Relaxed structures: CsCuZnSe2

The amount of S in CsCuZnSe2 was varied, by putting it in place of one Se atom in cells of 40, 20 and 10 atoms. In each cell the atoms and the lattice relaxed.

CsCuZnSe2 (Cmme), relaxed in SCAN+rVV10 (VASP):
{"group": "Cmme", "cell": {"a": 6.158, "b": 14.036, "c": 6.218}, "sites": [["Cs", "4g", 0, 0.25, 0.2339], ["Cu", "4c", 0, 0, 0], ["Se", "8m", 0, 0.1008, 0.7168], ["Zn", "4b", 0.25, 0, 0.5]]}

CsCuZnSe2 (Cmme), relaxed in r2SCAN+rVV10 (our DFT code):
{"group": "Cmme", "cell": {"a": 6.15, "b": 14.006, "c": 6.2}, "sites": [["Cs", "4g", 0, 0.25, 0.2332], ["Cu", "4c", 0, 0, 0], ["Se", "8m", 0, 0.1018, 0.7167], ["Zn", "4b", 0.25, 0, 0.5]]}

S substituting for Se in CsCuZnSe2 (Cmme), 6.25% S, relaxed in HSE06 (our DFT code):
40
Lattice="-3.1554 -7.1524 -6.2819 -3.155 7.1353 -6.2631 12.6227 0.0004 -0.001" pbc="T T T"
Cu -3.071 -0.023 -12.536
Se -0.005 -1.433 -10.752
Se 6.308 -1.364 -10.821
Se -3.129 1.407 -10.757
Se 3.15 1.415 -10.763
Zn -4.73 -0.001 -9.443
Zn -1.572 -0.017 -9.396
Zn 1.581 -0.014 -9.423
Zn 4.735 0.002 -9.422
Se -3.174 -1.423 -8.07
Se 3.166 -1.419 -8.077
Se 0.012 1.391 -8.06
Se 6.323 1.405 -8.078
Cs -0.03 -3.611 -7.779
Cs 6.332 -3.588 -7.801
Cs -3.139 3.552 -7.761
Cs 3.159 3.562 -7.765
Cu 6.32 -7.147 -6.281
Cu 0.057 -0.024 -6.268
Cu 3.092 -0.011 -6.277
Cu 6.366 -0.007 -6.284
Cu 9.429 -0.014 -6.27
Cs 3.165 -3.564 -4.786
Cs 9.475 -3.586 -4.791
Cs 6.31 3.563 -4.775
Cs -0.005 3.53 -4.737
Se 0.008 -1.437 -4.477
Se 6.324 -1.413 -4.486
Se 3.132 1.395 -4.476
Se 9.482 1.401 -4.475
Zn 4.731 -0.007 -3.152
Zn -1.546 0.002 -3.121
Zn 1.552 0 -3.099
Zn 7.898 -0.005 -3.127
S -0.003 1.309 -1.859
Se 3.162 -1.412 -1.786
Se 9.482 -1.411 -1.789
Se 6.306 1.408 -1.798
Cu -0.029 0.033 -0.105
Cu 6.267 -0.002 -0.001

S substituting for Se in CsCuZnSe2 (Cmme), 6.25% S, relaxed in PBEsol (our DFT code) (doubtful: the cells may differ in a second way, such as a distortion that only some of them made, so their differences needn't come from the stated change):
40
Lattice="-3.0844 -6.928 -6.165 -3.0815 6.9154 -6.1522 12.3346 0.0026 -0.0014" pbc="T T T"
Cu -2.824 -0.014 -12.309
Cu 3.319 -0.012 -12.312
Se -0.028 -1.438 -10.573
Se 6.133 -1.359 -10.649
Se -3.035 1.42 -10.576
Se 3.106 1.424 -10.582
Zn -4.623 0.002 -9.315
Zn 1.547 -0.013 -9.296
Zn -1.535 -0.012 -9.188
Zn 4.623 0.003 -9.202
Se -3.125 -1.423 -7.911
Se 3.067 -1.429 -7.913
Se 0.037 1.404 -7.902
Se 6.202 1.412 -7.911
Cs -0.05 -3.497 -7.618
Cs 6.184 -3.48 -7.642
Cs -3.058 3.439 -7.605
Cs 3.102 3.454 -7.605
Cu 0.22 -0.016 -6.155
Cu 2.837 -0.012 -6.165
Cu 6.406 -0.009 -6.167
Cu 9.029 -0.01 -6.156
Cu 2.877 6.913 -6.152
Cs 9.27 -3.48 -4.732
Cs 3.105 -3.449 -4.717
Cs -0.02 3.428 -4.676
Cs 6.154 3.448 -4.706
Se 0.029 -1.433 -4.409
Se 6.205 -1.422 -4.416
Se 3.039 1.401 -4.411
Se 9.236 1.41 -4.409
Zn -1.513 0.009 -3.102
Zn 4.623 -0.008 -3.133
Zn 1.513 0.011 -2.997
Zn 7.716 -0.006 -3.024
S -0.032 1.337 -1.811
Se 3.104 -1.414 -1.737
Se 9.294 -1.418 -1.741
Se 6.138 1.416 -1.747
Cu 12.135 0.046 -0.116

S substituting for Se in CsCuZnSe2 (Cmme), 6.25% S, relaxed in r2SCAN (our DFT code) (doubtful: the cells may differ in a second way, such as a distortion that only some of them made, so their differences needn't come from the stated change):
40
Lattice="-3.1239 -7.081 -6.2311 -3.1221 7.0693 -6.2189 12.4907 0.0016 0.0006" pbc="T T T"
Cu -2.885 -0.013 -12.442
Se 6.215 -1.355 -10.75
Se -0.029 -1.427 -10.681
Se -3.077 1.41 -10.683
Se 3.145 1.414 -10.691
Zn -4.683 0.003 -9.411
Zn 1.565 -0.011 -9.396
Zn -1.557 -0.013 -9.285
Zn 4.684 0.005 -9.302
Se -3.164 -1.416 -8
Se 3.106 -1.415 -8.004
Se 0.034 1.395 -7.993
Se 6.278 1.404 -8
Cs -0.048 -3.572 -7.694
Cs 6.254 -3.555 -7.717
Cs -3.097 3.519 -7.682
Cs 3.139 3.531 -7.682
Cu 6.469 -7.078 -6.23
Cu 0.221 -0.016 -6.223
Cu 2.887 -0.01 -6.229
Cu 6.474 -0.007 -6.231
Cu 9.15 -0.01 -6.22
Cu 2.907 7.066 -6.218
Cs 9.389 -3.557 -4.784
Cs 3.145 -3.527 -4.774
Cs 6.231 3.527 -4.761
Cs -0.02 3.504 -4.73
Se 0.029 -1.425 -4.454
Se 6.28 -1.411 -4.458
Se 3.077 1.395 -4.451
Se 9.355 1.4 -4.449
Zn 4.68 -0.007 -3.166
Zn -1.532 0.007 -3.138
Zn 7.814 -0.006 -3.056
Zn 1.531 0.009 -3.031
Se 3.143 -1.406 -1.762
Se 9.409 -1.41 -1.765
S -0.032 1.32 -1.831
Se 6.216 1.405 -1.771
Cu 12.304 0.041 -0.107

S substituting for Se in CsCuZnSe2 (Cmme), 6.25% S, relaxed in r2SCAN+rVV10 (our DFT code) (doubtful: the cells may differ in a second way, such as a distortion that only some of them made, so their differences needn't come from the stated change):
40
Lattice="-3.0834 -6.9911 -6.1748 -3.0809 6.9821 -6.166 12.3261 0.0022 0.0012" pbc="T T T"
Cu -2.846 -0.011 -12.332
Se 6.136 -1.37 -10.661
Se -0.025 -1.441 -10.591
Se -3.042 1.428 -10.593
Se 3.098 1.43 -10.6
Zn -4.622 0.004 -9.325
Zn 1.544 -0.01 -9.307
Zn -1.536 -0.009 -9.208
Zn 4.62 0.003 -9.223
Se -3.118 -1.429 -7.927
Se 3.068 -1.434 -7.927
Se 0.03 1.414 -7.918
Se 6.189 1.421 -7.926
Cs -0.051 -3.525 -7.611
Cs 6.18 -3.511 -7.634
Cs -3.059 3.476 -7.602
Cs 3.096 3.489 -7.6
Cu 0.205 -0.013 -6.168
Cu 2.858 -0.01 -6.174
Cu 6.377 -0.007 -6.177
Cu 9.039 -0.008 -6.165
Cu 2.891 6.98 -6.165
Cs 9.262 -3.516 -4.764
Cs 3.1 -3.483 -4.744
Cs -0.02 3.465 -4.707
Cs 6.15 3.483 -4.734
Se 0.024 -1.434 -4.415
Se 6.194 -1.429 -4.424
Se 3.042 1.412 -4.416
Se 9.234 1.419 -4.415
Zn -1.514 0.012 -3.104
Zn 4.619 -0.008 -3.134
Zn 1.512 0.015 -3.005
Zn 7.71 -0.005 -3.035
S -0.029 1.347 -1.808
Se 6.139 1.423 -1.751
Se 3.096 -1.421 -1.741
Se 9.28 -1.427 -1.748
Cu 12.148 0.044 -0.105
Cu 9.454 0.001 0.001

S substituting for Se in CsCuZnSe2 (Cmme), 12.5% S, relaxed in HSE06 (our DFT code):
20
Lattice="3.1499 -7.1324 -0.0172 6.3012 0.016 6.2561 -6.3005 0.0151 6.2554" pbc="T T T"
Cu 0.01 -0.005 0.007
Se 0 -1.418 1.802
Zn 1.602 -7.111 3.154
Zn 4.694 -7.11 3.155
S 3.149 -5.801 4.404
Se -3.159 -1.395 4.478
Se 3.158 -1.395 4.48
Cs 6.279 -3.555 4.749
Cs 0.026 -3.586 4.768
Cu 3.147 -7.086 6.148
Cu 6.385 -7.116 6.256
Cu -3.241 0.013 6.275
Cs 3.155 -3.554 7.737
Cs -3.153 -3.563 7.773
Se -0.033 -5.689 8.04
Se 6.333 -5.687 8.037
Se 0.001 -1.337 7.987
Zn 1.57 -7.101 9.35
Zn 4.733 -7.101 9.349
Se 3.15 -5.695 10.705

S substituting for Se in CsCuZnSe2 (Cmme), 12.5% S, relaxed in PBEsol (our DFT code) (doubtful: the cells may differ in a second way, such as a distortion that only some of them made, so their differences needn't come from the stated change):
20
Lattice="3.0655 -6.9282 -0.0104 6.1295 0.0087 6.1323 -6.1278 0.0108 6.1305" pbc="T T T"
Cu 0.001 -0.004 0.011
Se -0.002 -1.406 1.787
Zn 1.555 -6.886 3.162
Zn 4.57 -6.883 3.161
S 3.064 -5.542 4.372
Se -3.094 -1.41 4.414
Se 3.093 -1.402 4.415
Cs 0.039 -3.509 4.689
Cs 6.099 -3.46 4.674
Cu 3.064 -6.883 6.022
Cu 6.532 -6.916 6.136
Cu -3.463 0.004 6.148
Cs -3.061 -3.463 7.6
Cs 3.066 -3.462 7.561
Se 0.004 -1.381 7.775
Se -0.054 -5.492 7.862
Se 6.187 -5.489 7.862
Zn -1.54 0 9.126
Zn 1.546 -0.002 9.13
Se 3.066 -5.511 10.487

S substituting for Se in CsCuZnSe2 (Cmme), 12.5% S, relaxed in r2SCAN (our DFT code) (doubtful: the cells may differ in a second way, such as a distortion that only some of them made, so their differences needn't come from the stated change):
20
Lattice="3.1073 -7.0716 -0.0103 6.214 0.009 6.2095 -6.2126 0.0102 6.2081" pbc="T T T"
Cu 0.003 -0.004 0.01
Se -0.002 -1.401 1.803
Zn 1.579 -7.039 3.185
Zn 4.632 -7.036 3.182
S 3.108 -5.713 4.415
Se -3.133 -1.4 4.46
Se 3.133 -1.395 4.459
Cs 6.186 -3.534 4.738
Cs 0.034 -3.571 4.753
Cu 3.114 -7.027 6.105
Cu 6.505 -7.06 6.214
Cu -3.412 0.006 6.225
Cs -3.105 -3.534 7.691
Cs 3.111 -3.537 7.652
Se 0.004 -1.362 7.892
Se -0.05 -5.642 7.971
Se 6.267 -5.64 7.972
Zn -1.559 0.009 9.256
Zn 1.566 0.007 9.261
Se 3.108 -5.659 10.622

S substituting for Se in CsCuZnSe2 (Cmme), 12.5% S, relaxed in r2SCAN+rVV10 (our DFT code) (doubtful: the cells may differ in a second way, such as a distortion that only some of them made, so their differences needn't come from the stated change):
20
Lattice="3.0656 -6.9852 -0.0068 6.1314 0.0063 6.1493 -6.1304 0.0066 6.1484" pbc="T T T"
Cu 0.012 -0.003 0.01
Se -0.002 -1.412 1.787
Zn 1.553 -6.946 3.161
Zn 4.57 -6.944 3.167
S 3.061 -5.601 4.386
Se -3.089 -1.421 4.419
Se 3.086 -1.412 4.424
Cs 0.035 -3.532 4.72
Cs 6.099 -3.492 4.709
Cu 3.042 -6.942 6.049
Cu 6.488 -6.977 6.157
Cu -3.388 -0.001 6.164
Cs -3.066 -3.496 7.603
Cs 3.066 -3.501 7.56
Se 0 -1.388 7.808
Se -0.048 -5.548 7.894
Se 6.177 -5.543 7.889
Zn -1.541 -0.003 9.166
Zn 1.544 -0.004 9.162
Se 3.066 -5.564 10.524

S substituting for Se in CsCuZnSe2 (Cmme), 25% S, relaxed in HSE06 (our DFT code) (doubtful):
10
Lattice="-6.2768 0 0 0 -0.0328 -6.2239 -3.1384 -7.1094 -0.0367" pbc="T T T"
Cu -3.138 -0.037 -6.186
Cs -3.138 -3.604 -4.726
Se -6.277 -5.695 -4.459
Se -6.277 -1.392 -4.488
Zn -7.869 -7.104 -3.121
Zn -4.684 -7.104 -3.121
S -3.138 -5.797 -1.866
Se -3.138 -1.414 -1.758
Cs -6.277 -3.591 -1.493
Cu -3.138 -7.082 -0.121

S substituting for Se in CsCuZnSe2 (Cmme), 25% S, relaxed in PBEsol (our DFT code):
10
Lattice="-6.0932 0 0 0 -0.0236 -6.1288 -3.0466 -6.8979 -0.0266" pbc="T T T"
Cu -3.047 -0.03 -6.094
Cs -3.047 -3.494 -4.671
Se -6.093 -5.475 -4.397
Se -6.093 -1.387 -4.439
Zn -7.64 -6.887 -3.056
Zn -4.547 -6.887 -3.056
S -3.047 -5.56 -1.805
Se -3.047 -1.424 -1.716
Cs -6.093 -3.498 -1.459
Cu -3.047 -6.862 -0.113

S substituting for Se in CsCuZnSe2 (Cmme), 25% S, relaxed in r2SCAN (our DFT code):
10
Lattice="-6.1938 0 0 0 -0.022 -6.1872 -3.0969 -7.042 -0.0245" pbc="T T T"
Cu -3.097 -0.024 -6.154
Cs -3.097 -3.568 -4.725
Se -6.194 -1.379 -4.472
Se -6.194 -5.627 -4.428
Zn -7.766 -7.03 -3.085
Zn -4.622 -7.03 -3.085
S -3.097 -5.72 -1.825
Se -3.097 -1.412 -1.739
Cs -6.194 -3.563 -1.462
Cu -3.097 -7.009 -0.108

S substituting for Se in CsCuZnSe2 (Cmme), 25% S, relaxed in SCAN+rVV10 (VASP):
10
Lattice="-6.121 0 0 0 -0.0073 -6.1498 -3.0605 -6.9393 -0.008" pbc="T T T"
Cu -3.06 -0.012 -6.121
Cs -3.06 -3.511 -4.716
Se -6.121 -5.515 -4.389
Se -6.121 -1.366 -4.446
Zn -7.668 -6.919 -3.039
Zn -4.574 -6.919 -3.039
S -3.06 -5.603 -1.791
Se -3.06 -1.42 -1.727
Cs -6.121 -3.508 -1.443
Cu -3.06 -6.9 -0.085

S substituting for Se in CsCuZnSe2 (Cmme), 25% S, relaxed in r2SCAN+rVV10 (our DFT code):
10
Lattice="-6.1067 0 0 0 -0.0145 -6.1349 -3.0534 -6.9552 -0.0162" pbc="T T T"
Cu -3.053 -0.021 -6.103
Cs -3.053 -3.521 -4.7
Se -6.107 -5.523 -4.387
Se -6.107 -1.387 -4.438
Zn -7.656 -6.939 -3.047
Zn -4.557 -6.939 -3.047
S -3.053 -5.607 -1.793
Se -3.053 -1.428 -1.723
Cs -6.107 -3.52 -1.436
Cu -3.053 -6.92 -0.098
